Relaxed structures: HfFe2Ge

In HfFe2Ge, every Hf atom was replaced by Ti or Zr. Each began in the structure of HfFe2Ge, and the atoms and the lattice relaxed within its symmetry.

HfFe2Ge (Fm-3m), relaxed in r2SCAN (VASP):
{"group": "Fm-3m", "cell": {"a": 5.926}, "sites": [["Fe", "8c", 0.25, 0.25, 0.25], ["Ge", "4b", 0, 0, 0.5], ["Hf", "4a", 0, 0, 0]]}

HfFe2Ge (Fm-3m), relaxed in LDA (GPAW):
{"group": "Fm-3m", "cell": {"a": 5.859}, "sites": [["Fe", "8c", 0.25, 0.25, 0.25], ["Ge", "4b", 0, 0, 0.5], ["Hf", "4a", 0, 0, 0]]}

HfFe2Ge (Fm-3m), relaxed in HSE06 (VASP):
{"group": "Fm-3m", "cell": {"a": 5.911}, "sites": [["Fe", "8c", 0.25, 0.25, 0.25], ["Ge", "4b", 0, 0, 0.5], ["Hf", "4a", 0, 0, 0]]}

HfFe2Ge (Fm-3m), relaxed in M06-SX (VASP):
{"group": "Fm-3m", "cell": {"a": 5.923}, "sites": [["Fe", "8c", 0.25, 0.25, 0.25], ["Ge", "4b", 0, 0, 0.5], ["Hf", "4a", 0, 0, 0]]}

HfFe2Ge (Fm-3m), relaxed in vdW-DF (SIESTA):
{"group": "Fm-3m", "cell": {"a": 6.067}, "sites": [["Fe", "8c", 0.25, 0.25, 0.25], ["Ge", "4b", 0, 0, 0.5], ["Hf", "4a", 0, 0, 0]]}

TiFe2Ge (Fm-3m), relaxed in r2SCAN (VASP):
{"group": "Fm-3m", "cell": {"a": 5.738}, "sites": [["Fe", "8c", 0.25, 0.25, 0.25], ["Ge", "4b", 0, 0, 0.5], ["Ti", "4a", 0, 0, 0]]}

TiFe2Ge (Fm-3m), relaxed in LDA (GPAW):
{"group": "Fm-3m", "cell": {"a": 5.665}, "sites": [["Fe", "8c", 0.25, 0.25, 0.25], ["Ge", "4b", 0, 0, 0.5], ["Ti", "4a", 0, 0, 0]]}

TiFe2Ge (Fm-3m), relaxed in M06-SX (VASP):
{"group": "Fm-3m", "cell": {"a": 5.726}, "sites": [["Fe", "8c", 0.25, 0.25, 0.25], ["Ge", "4b", 0, 0, 0.5], ["Ti", "4a", 0, 0, 0]]}

ZrFe2Ge (Fm-3m), relaxed in PBEsol (VASP):
{"group": "Fm-3m", "cell": {"a": 5.936}, "sites": [["Fe", "8c", 0.25, 0.25, 0.25], ["Ge", "4b", 0, 0, 0.5], ["Zr", "4a", 0, 0, 0]]}

ZrFe2Ge (Fm-3m), relaxed in LDA (GPAW):
{"group": "Fm-3m", "cell": {"a": 5.88}, "sites": [["Fe", "8c", 0.25, 0.25, 0.25], ["Ge", "4b", 0, 0, 0.5], ["Zr", "4a", 0, 0, 0]]}

ZrFe2Ge (Fm-3m), relaxed in HSE06 (VASP):
{"group": "Fm-3m", "cell": {"a": 5.952}, "sites": [["Fe", "8c", 0.25, 0.25, 0.25], ["Ge", "4b", 0, 0, 0.5], ["Zr", "4a", 0, 0, 0]]}

ZrFe2Ge (Fm-3m), relaxed in M06-SX (VASP):
{"group": "Fm-3m", "cell": {"a": 5.972}, "sites": [["Fe", "8c", 0.25, 0.25, 0.25], ["Ge", "4b", 0, 0, 0.5], ["Zr", "4a", 0, 0, 0]]}

ZrFe2Ge (Fm-3m), relaxed in vdW-DF (SIESTA):
{"group": "Fm-3m", "cell": {"a": 6.093}, "sites": [["Fe", "8c", 0.25, 0.25, 0.25], ["Ge", "4b", 0, 0, 0.5], ["Zr", "4a", 0, 0, 0]]}

TiFe2Ge (Fm-3m), held on the lattice of HfFe2Ge, spin-polarized, relaxed in r2SCAN (VASP) (doubtful):
{"group": "Fm-3m", "cell": {"a": 5.926}, "sites": [["Fe", "8c", 0.25, 0.25, 0.25], ["Ge", "4b", 0, 0, 0.5], ["Ti", "4a", 0, 0, 0]]}

TiFe2Ge (Fm-3m), held on the lattice of HfFe2Ge, spin-polarized, relaxed in PBEsol (VASP) (doubtful):
{"group": "Fm-3m", "cell": {"a": 5.902}, "sites": [["Fe", "8c", 0.25, 0.25, 0.25], ["Ge", "4b", 0, 0, 0.5], ["Ti", "4a", 0, 0, 0]]}

TiFe2Ge (Fm-3m), held on the lattice of HfFe2Ge, spin-polarized, relaxed in LDA (GPAW) (doubtful):
{"group": "Fm-3m", "cell": {"a": 5.859}, "sites": [["Fe", "8c", 0.25, 0.25, 0.25], ["Ge", "4b", 0, 0, 0.5], ["Ti", "4a", 0, 0, 0]]}
